Relaxed structures from a DFT study of Ge (Fd-3m) with Si on 0.463% of the Ge sites (2.0×10²⁰ cm⁻³); periodic array of neutral dopants, at the undoped r2SCAN lattice

They can include metastable forms, forms that only their symmetry keeps from distorting, and reference structures, such as a clean host or a free molecule. Many lattices were held, and may come from another functional.

A doped cell (215 Ge and 1 Si atoms), relaxed in r2SCAN on the undoped crystal's lattice:
216
Lattice="17.0294 0 0 0 17.0294 0 0 0 17.0294" pbc="T T T"
Ge 0.702 0.71 0.702
Ge 6.386 0.71 0.709
Ge 12.07 0.709 0.702
Ge 3.548 3.548 0.71
Ge 9.226 3.547 0.709
Ge 14.901 3.54 0.702
Ge 0.71 6.386 0.71
Ge 6.386 6.386 0.709
Ge 12.063 6.384 0.709
Ge 3.548 9.224 0.709
Ge 9.225 9.224 0.709
Ge 14.901 9.224 0.709
Ge 0.709 12.064 0.709
Ge 6.386 12.063 0.709
Ge 12.062 12.062 0.71
Ge 3.546 14.901 0.709
Ge 9.224 14.901 0.71
Ge 14.9 14.909 0.702
Ge 4.966 2.128 2.128
Ge 10.649 2.127 2.123
Ge 16.32 2.129 2.129
Ge 2.129 4.967 2.129
Ge 7.806 4.966 2.128
Ge 13.483 4.961 2.123
Ge 4.967 7.805 2.128
Ge 10.644 7.805 2.128
Ge 16.32 7.805 2.128
Ge 2.128 10.644 2.128
Ge 7.805 10.644 2.128
Ge 13.482 10.644 2.128
Ge 4.967 13.482 2.128
Ge 10.643 13.482 2.129
Ge 16.319 13.488 2.123
Ge 2.123 16.321 2.123
Ge 7.806 16.32 2.128
Ge 13.481 16.32 2.129
Ge 3.545 0.71 3.545
Ge 9.227 0.71 3.545
Ge 14.901 0.71 3.548
Ge 0.71 3.548 3.548
Ge 6.386 3.547 3.548
Ge 12.063 3.547 3.546
Ge 3.548 6.386 3.548
Ge 9.224 6.386 3.548
Ge 14.901 6.383 3.545
Ge 0.709 9.224 3.548
Ge 6.386 9.224 3.547
Ge 12.063 9.224 3.548
Ge 3.548 12.063 3.548
Ge 9.224 12.062 3.548
Ge 14.901 12.065 3.545
Ge 0.709 14.901 3.546
Ge 6.386 14.901 3.548
Ge 12.062 14.901 3.548
Ge 2.128 2.128 4.966
Ge 7.807 2.129 4.965
Ge 13.482 2.129 4.967
Ge 4.967 4.966 4.967
Ge 10.644 4.966 4.967
Ge 16.32 4.966 4.966
Ge 2.128 7.805 4.967
Ge 7.805 7.805 4.967
Ge 13.482 7.804 4.965
Ge 4.967 10.643 4.967
Ge 10.644 10.644 4.967
Ge 16.32 10.645 4.965
Ge 2.128 13.482 4.967
Ge 7.805 13.482 4.967
Ge 13.482 13.482 4.966
Ge 4.965 16.32 4.965
Ge 10.644 16.32 4.966
Ge 16.32 16.32 4.967
Ge 0.709 0.71 6.386
Ge 6.386 0.71 6.386
Ge 12.063 0.71 6.386
Ge 3.548 3.547 6.386
Ge 9.225 3.547 6.386
Ge 14.901 3.548 6.386
Ge 0.709 6.386 6.386
Ge 6.386 6.385 6.386
Ge 12.063 6.386 6.386
Ge 3.547 9.224 6.386
Ge 9.225 9.224 6.386
Ge 14.901 9.224 6.386
Ge 0.709 12.063 6.386
Ge 6.386 12.063 6.386
Ge 12.063 12.063 6.386
Ge 3.548 14.901 6.386
Ge 9.225 14.901 6.386
Ge 14.901 14.901 6.386
Ge 4.965 2.129 7.807
Ge 10.644 2.128 7.806
Ge 16.32 2.129 7.805
Ge 2.128 4.966 7.806
Ge 7.805 4.966 7.805
Ge 13.482 4.966 7.806
Ge 4.967 7.805 7.805
Ge 10.644 7.805 7.805
Ge 16.32 7.804 7.807
Ge 2.128 10.644 7.805
Ge 7.805 10.643 7.805
Ge 13.482 10.645 7.807
Ge 4.967 13.482 7.805
Ge 10.644 13.482 7.806
Ge 16.32 13.482 7.806
Ge 2.128 16.32 7.806
Ge 7.807 16.32 7.807
Ge 13.482 16.32 7.805
Ge 3.545 0.71 9.227
Ge 9.227 0.71 9.227
Ge 14.901 0.71 9.225
Ge 0.709 3.547 9.226
Ge 6.386 3.547 9.225
Ge 12.062 3.548 9.224
Ge 3.548 6.386 9.224
Ge 9.224 6.386 9.224
Ge 14.901 6.383 9.227
Ge 0.709 9.224 9.225
Ge 6.386 9.224 9.225
Ge 12.063 9.224 9.225
Ge 3.548 12.062 9.224
Ge 9.224 12.063 9.224
Ge 14.901 12.065 9.227
Ge 0.71 14.901 9.224
Ge 6.386 14.901 9.225
Ge 12.063 14.901 9.226
Ge 2.123 2.127 10.649
Ge 7.806 2.128 10.644
Ge 13.481 2.129 10.643
Ge 4.967 4.966 10.644
Ge 10.643 4.967 10.643
Ge 16.319 4.961 10.649
Ge 2.128 7.805 10.644
Ge 7.805 7.805 10.644
Ge 13.482 7.805 10.644
Ge 4.967 10.644 10.644
Ge 10.644 10.644 10.644
Ge 16.32 10.644 10.644
Ge 2.129 13.482 10.643
Ge 7.806 13.482 10.644
Ge 13.483 13.488 10.649
Ge 4.966 16.32 10.644
Ge 10.649 16.321 10.649
Ge 16.32 16.32 10.643
Ge 0.702 0.709 12.07
Ge 6.386 0.71 12.063
Ge 12.07 0.71 12.07
Ge 3.546 3.547 12.063
Ge 9.224 3.548 12.062
Ge 14.9 3.54 12.07
Ge 0.709 6.384 12.063
Ge 6.386 6.386 12.063
Ge 12.062 6.386 12.062
Ge 3.548 9.224 12.063
Ge 9.225 9.224 12.063
Ge 14.901 9.224 12.063
Ge 0.71 12.062 12.062
Ge 6.386 12.063 12.063
Ge 12.063 12.064 12.063
Ge 3.548 14.901 12.062
Ge 9.226 14.901 12.063
Ge 14.901 14.909 12.07
Ge 4.967 2.129 13.482
Ge 10.643 2.129 13.481
Ge 16.296 2.105 13.506
Ge 2.123 4.961 13.483
Ge 7.806 4.966 13.482
Ge 13.481 4.967 13.481
Ge 4.965 7.804 13.482
Ge 10.644 7.805 13.482
Ge 16.32 7.805 13.482
Ge 2.128 10.644 13.482
Ge 7.807 10.645 13.482
Ge 13.482 10.644 13.482
Ge 4.966 13.482 13.482
Ge 10.649 13.488 13.483
Ge 16.32 13.482 13.481
Ge 2.129 16.32 13.481
Ge 7.805 16.32 13.482
Ge 13.506 16.344 13.506
Ge 3.548 0.71 14.901
Ge 9.225 0.71 14.901
Si 14.901 0.71 14.901
Ge 0.702 3.54 14.901
Ge 6.386 3.548 14.901
Ge 12.07 3.54 14.9
Ge 3.545 6.383 14.901
Ge 9.227 6.383 14.901
Ge 14.901 6.386 14.901
Ge 0.709 9.224 14.901
Ge 6.386 9.224 14.901
Ge 12.063 9.224 14.901
Ge 3.545 12.065 14.901
Ge 9.227 12.065 14.901
Ge 14.901 12.063 14.901
Ge 0.702 14.909 14.9
Ge 6.386 14.901 14.901
Ge 12.07 14.909 14.901
Ge 2.129 2.129 16.32
Ge 7.805 2.129 16.32
Ge 13.506 2.105 16.296
Ge 4.966 4.966 16.32
Ge 10.649 4.961 16.319
Ge 16.32 4.967 16.32
Ge 2.128 7.805 16.32
Ge 7.807 7.804 16.32
Ge 13.482 7.805 16.32
Ge 4.965 10.645 16.32
Ge 10.644 10.644 16.32
Ge 16.32 10.644 16.32
Ge 2.123 13.488 16.319
Ge 7.806 13.482 16.32
Ge 13.481 13.482 16.32
Ge 4.967 16.32 16.32
Ge 10.643 16.32 16.32
Ge 16.296 16.344 16.296
